Relaxed structures: V5Pd

In V5Pd, every Pd atom was replaced by Cu, Zn or Ag. Each began in the structure of V5Pd, and the atoms and the lattice relaxed within its symmetry.

V5Pd (Cmmm), relaxed in optB86b-vdW (VASP):
{"group": "Cmmm", "cell": {"a": 4.365, "b": 12.278, "c": 2.996}, "sites": [["Pd", "2c", 0, 0.5, 0.5], ["V", "2a", 0, 0, 0], ["V", "4i", 0, 0.323, 0], ["V", "4j", 0, 0.1643, 0.5]]}

V5Pd (Cmmm), relaxed in MS-PBEl (VASP):
{"group": "Cmmm", "cell": {"a": 4.356, "b": 12.331, "c": 3.016}, "sites": [["Pd", "2c", 0, 0.5, 0.5], ["V", "2a", 0, 0, 0], ["V", "4i", 0, 0.3242, 0], ["V", "4j", 0, 0.1641, 0.5]]}

V5Pd (Cmmm), relaxed in r2SCAN+rVV10 (VASP):
{"group": "Cmmm", "cell": {"a": 4.368, "b": 12.262, "c": 2.998}, "sites": [["Pd", "2c", 0, 0.5, 0.5], ["V", "2a", 0, 0, 0], ["V", "4i", 0, 0.3234, 0], ["V", "4j", 0, 0.1643, 0.5]]}

V5Zn (Cmmm), relaxed in PBEsol (our DFT code):
{"group": "Cmmm", "cell": {"a": 4.228, "b": 12.093, "c": 3.05}, "sites": [["V", "2a", 0, 0, 0], ["V", "4i", 0, 0.3237, 0], ["V", "4j", 0, 0.1624, 0.5], ["Zn", "2c", 0, 0.5, 0.5]]}

V5Ag (Cmmm), relaxed in PBEsol (our DFT code):
{"group": "Cmmm", "cell": {"a": 4.415, "b": 12.225, "c": 3.014}, "sites": [["Ag", "2c", 0, 0.5, 0.5], ["V", "2a", 0, 0, 0], ["V", "4i", 0, 0.3172, 0], ["V", "4j", 0, 0.1641, 0.5]]}

V5Ag (Cmmm), relaxed in optB86b-vdW (VASP):
{"group": "Cmmm", "cell": {"a": 4.447, "b": 12.288, "c": 3.03}, "sites": [["Ag", "2c", 0, 0.5, 0.5], ["V", "2a", 0, 0, 0], ["V", "4i", 0, 0.3169, 0], ["V", "4j", 0, 0.1641, 0.5]]}

V5Ag (Cmmm), relaxed in MS-PBEl (VASP):
{"group": "Cmmm", "cell": {"a": 4.441, "b": 12.334, "c": 3.055}, "sites": [["Ag", "2c", 0, 0.5, 0.5], ["V", "2a", 0, 0, 0], ["V", "4i", 0, 0.3188, 0], ["V", "4j", 0, 0.164, 0.5]]}

V5Ag (Cmmm), relaxed in r2SCAN+rVV10 (VASP):
{"group": "Cmmm", "cell": {"a": 4.452, "b": 12.266, "c": 3.033}, "sites": [["Ag", "2c", 0, 0.5, 0.5], ["V", "2a", 0, 0, 0], ["V", "4i", 0, 0.3174, 0], ["V", "4j", 0, 0.1641, 0.5]]}
